W8Co (I4/mmm)

W8Co was derived from V8Co (I4/mmm) by replacing V by W.

VASP relaxed the cell in r2SCAN, with PBE PAW potentials (Co, W_sv), a 500 eV cutoff, Gaussian smearing of 0.1 eV. That geometry also served for optPBE-vdW (VASP). A copy was also relaxed with PBEsol (VASP) and the machine-learned potential PET-OMat-S.

Computing times, on virtual CPUs of a shared Intel Xeon server
Method | k-points | One run
r2SCAN (VASP) | 10×10×10 | not given
r2SCAN (GPAW) | 10×10×10 | 38 min on 8 CPUs
PBEsol (VASP) | 10×10×10 | not given
optPBE-vdW (VASP) | 10×10×10 | not given
PET-OMat-S | n/a | under 1 s on 1 CPU
PBEsol+DMFT (w2dynamics) | 12×12×12 | not given
One run is the wall time to compute the 9-atom cell from scratch, at fixed geometry with those k-points, plus any analysis of its bands, orbitals and charges, which differs between methods. DMFT's k-points and times are for primitive cells, which can have fewer atoms, and one run covers its bands and all the iterations of its loop.

r2SCAN tends to overstate a metal's moments. optPBE-vdW is a nonlocal van der Waals functional whose exchange was fitted to molecular dimers. The density of states is a broadened average over interpolated bands, and can be 20% or more from the value at the Fermi level itself. The spins were started parallel, and another order may lie lower.

The crystal is tetragonal (I4/mmm). Its primitive cell in POSCAR format:
W8Co
1.0
0 0 -3.1575
4.7069 -4.7069 -1.5788
-4.7069 -4.7069 1.5788
W Co
8 1
Direct
0.6648 0 0.3296
0.3352 0 0.6704
0.3352 0.3296 0
0.6648 0.6704 0
0.6692 0.3308 0.6692
0.3308 0.6692 0.3308
0 0.6692 0.6692
0 0.3308 0.3308
0 0 0

Property | r2SCAN | PBEsol | PET-OMat-S | optPBE-vdW
Formation energy (eV/atom) | 0.122 | 0.131 | 0.132 | n/a
Spin moment per atom (μB) | 0.29 | 0.21 | n/a | 0.22
Volume per atom (Å³) | 15.55 | 15.24 | 15.67 | n/a
Bulk modulus (GPa) | n/a | n/a | 266 | n/a
Density of states at E_F (states/eV per atom) | 0.62 | 0.85 | n/a | 0.84

It has no band gap in r2SCAN, and the states at the Fermi level are mainly W d. In ABINIT, PBEsol converged to another spin state. Dynamical mean-field theory (PBEsol+DMFT in w2dynamics; U = 7.3 eV and J = 0.88 eV on Co d) describes the paramagnet at 600 K. Such results depend on U and J. The paramagnet is a metal whose quasiparticles are damped, so its mass enhancement is rough. It has a mass enhancement of 1.8 and unscreened d moments of up to 1.1 μB.

At 0 K, PET-OMat-S finds it unstable, with imaginary vibration in a supercell of 18 atoms (down to 49i cm⁻¹). In r2SCAN it is unstable against its elements.